Relaxed structures: Ba2Mg4Sn3Sb

One point defect at a time was put into Ba2Mg4Sn3Sb: Sb-on-Mg antisite (site 1 of 3); Sb vacancy; Sn interstitial. The perfect cell has 40 atoms. Its lattice was held, and the atoms relaxed.

A neutral Sb-on-Mg antisite (site 1 of 3) in Ba2Mg4Sn3Sb (P-4m2), 40-atom cell, relaxed in r2SCAN:
{"group": "I-4m2", "cell": {"a": 9.963, "c": 23.763}, "sites": [["Ba", "8i", 0, 0.2462, 0.6285], ["Ba", "8i", 0, 0.2507, 0.1288], ["Mg", "2b", 0, 0, 0.5], ["Mg", "4f", 0, 0.5, 0.0049], ["Mg", "8g", 0.2447, 0.2447, 0.5], ["Mg", "8i", 0, 0.2496, 0.8132], ["Mg", "8i", 0, 0.2498, 0.3131], ["Sb", "2a", 0, 0, 0], ["Sb", "2c", 0, 0.5, 0.25], ["Sb", "2d", 0, 0.5, 0.75], ["Sb", "4e", 0, 0, 0.2494], ["Sn", "8h", 0.25, 0.25, 0.75], ["Sn", "8i", 0, 0.2486, 0.4309], ["Sn", "8i", 0, 0.2617, 0.9324]]}

A neutral Sb-on-Mg antisite (site 1 of 3) in Ba2Mg4Sn3Sb (P-4m2), 40-atom cell, relaxed in PBEsol:
{"group": "I-4m2", "cell": {"a": 9.85, "c": 23.626}, "sites": [["Ba", "8i", 0, 0.247, 0.6285], ["Ba", "8i", 0, 0.2502, 0.1292], ["Mg", "2b", 0, 0, 0.5], ["Mg", "4f", 0, 0.5, 0.0049], ["Mg", "8g", 0.246, 0.246, 0.5], ["Mg", "8i", 0, 0.2498, 0.8139], ["Mg", "8i", 0, 0.2498, 0.3137], ["Sb", "2a", 0, 0, 0], ["Sb", "2c", 0, 0.5, 0.25], ["Sb", "2d", 0, 0.5, 0.75], ["Sb", "4e", 0, 0, 0.2496], ["Sn", "8h", 0.2498, 0.2502, 0.75], ["Sn", "8i", 0, 0.2483, 0.4307], ["Sn", "8i", 0, 0.2623, 0.9321]]}

A neutral Sb vacancy in Ba2Mg4Sn3Sb (P-4m2), 40-atom cell, relaxed in r2SCAN:
{"group": "I-4m2", "cell": {"a": 9.963, "c": 23.763}, "sites": [["Ba", "8i", 0, 0.2433, 0.6258], ["Ba", "8i", 0, 0.2495, 0.1281], ["Mg", "2a", 0, 0, 0], ["Mg", "2b", 0, 0, 0.5], ["Mg", "4f", 0, 0.5, 0.5], ["Mg", "8g", 0.2495, 0.2495, 0], ["Mg", "8i", 0, 0.2508, 0.3131], ["Mg", "8i", 0, 0.2578, 0.8126], ["Sb", "2c", 0, 0.5, 0.25], ["Sb", "4e", 0, 0, 0.2493], ["Sn", "8h", 0.244, 0.256, 0.75], ["Sn", "8i", 0, 0.2502, 0.4319], ["Sn", "8i", 0, 0.2512, 0.9315]]}

A neutral Sb vacancy in Ba2Mg4Sn3Sb (P-4m2), 40-atom cell, relaxed in PBEsol:
{"group": "I-4m2", "cell": {"a": 9.85, "c": 23.626}, "sites": [["Ba", "8i", 0, 0.2525, 0.3784], ["Ba", "8i", 0, 0.2582, 0.8752], ["Mg", "2c", 0, 0.5, 0.25], ["Mg", "2d", 0, 0.5, 0.75], ["Mg", "4e", 0, 0, 0.2492], ["Mg", "8h", 0.2483, 0.2517, 0.25], ["Mg", "8i", 0, 0.2311, 0.0605], ["Mg", "8i", 0, 0.2504, 0.5649], ["Sb", "2b", 0, 0, 0.5], ["Sb", "4f", 0, 0.5, 0.0017], ["Sn", "8g", 0.2483, 0.2483, 0], ["Sn", "8i", 0, 0.2491, 0.6825], ["Sn", "8i", 0, 0.2492, 0.1799]]}

A neutral Sn interstitial in Ba2Mg4Sn3Sb (P-4m2), 40-atom cell, relaxed in r2SCAN:
41
Lattice="0 9.9633 0 -9.9633 0 0 4.9816 4.9816 11.8813" pbc="T T T"
Sn -7.472 5.145 1.567
Sn -2.491 5.067 1.59
Sn -7.472 9.8 1.567
Sn -2.491 9.878 1.59
Sn -7.472 2.491 2.936
Ba -4.351 2.491 3.032
Ba -0.63 2.491 3.032
Ba -4.978 7.472 3.027
Ba -0.004 7.472 3.027
Mg -7.472 5.045 4.431
Mg -7.472 9.9 4.431
Mg -2.491 5.106 4.478
Mg -2.491 9.839 4.478
Sb -4.986 5.012 5.953
Sb 0.004 5.012 5.953
Sn -2.491 7.472 6.038
Sn 2.491 7.472 5.974
Sb -4.986 9.933 5.953
Sb 0.004 9.933 5.953
Sn -2.491 12.454 5.984
Sn 2.491 12.454 5.96
Mg -4.94 12.454 7.428
Mg -0.042 12.454 7.428
Mg -4.997 7.472 7.501
Mg 0.015 7.472 7.501
Ba -2.491 5 8.833
Ba 2.491 4.974 8.811
Ba -2.491 9.945 8.833
Ba 2.491 9.97 8.811
Sn -5.006 12.454 10.224
Sn 0.025 12.454 10.224
Sn -4.979 7.472 10.291
Sn -0.003 7.472 10.291
Mg -2.491 12.454 11.677
Mg -2.491 7.472 11.817
Mg 2.491 7.472 11.792
Mg 2.491 12.454 11.841
Mg 0.025 9.977 11.856
Mg 4.957 9.977 11.856
Mg 0.025 14.932 11.856
Mg 4.957 14.932 11.856

A neutral Sn interstitial in Ba2Mg4Sn3Sb (P-4m2), 40-atom cell, relaxed in PBEsol:
41
Lattice="0 9.8496 0 -9.8496 0 0 4.9248 4.9248 11.8128" pbc="T T T"
Sn -2.462 5.012 1.59
Sn -7.387 5.104 1.555
Sn -7.387 9.671 1.555
Sn -2.462 9.763 1.59
Sn -7.387 2.462 2.899
Ba -4.294 2.462 3.023
Ba -0.631 2.462 3.023
Ba -4.92 7.387 3.017
Ba -0.005 7.387 3.017
Mg -7.387 4.993 4.387
Mg -2.462 5.05 4.439
Mg -2.462 9.724 4.439
Mg -7.387 9.782 4.387
Sb -4.933 4.951 5.919
Sb 0.009 4.951 5.919
Sn 2.462 7.387 5.942
Sb -4.933 9.824 5.919
Sb 0.009 9.824 5.919
Sn -2.462 12.312 5.946
Sn 2.462 12.312 5.94
Sn -2.462 7.387 6.013
Mg -4.886 12.312 7.403
Mg -0.039 12.312 7.403
Mg -4.942 7.387 7.471
Mg 0.017 7.387 7.471
Ba -2.462 4.944 8.782
Ba 2.462 4.917 8.76
Ba -2.462 9.831 8.782
Ba 2.462 9.858 8.76
Sn -4.927 7.387 10.226
Sn 0.002 7.387 10.226
Sn -4.957 12.312 10.158
Sn 0.033 12.312 10.158
Mg -2.462 12.312 11.59
Mg -2.462 7.387 11.734
Mg 2.462 7.387 11.741
Mg 0.024 9.862 11.786
Mg 4.901 9.862 11.786
Mg 2.462 12.312 11.774
Mg 0.024 14.762 11.786
Mg 4.901 14.762 11.786
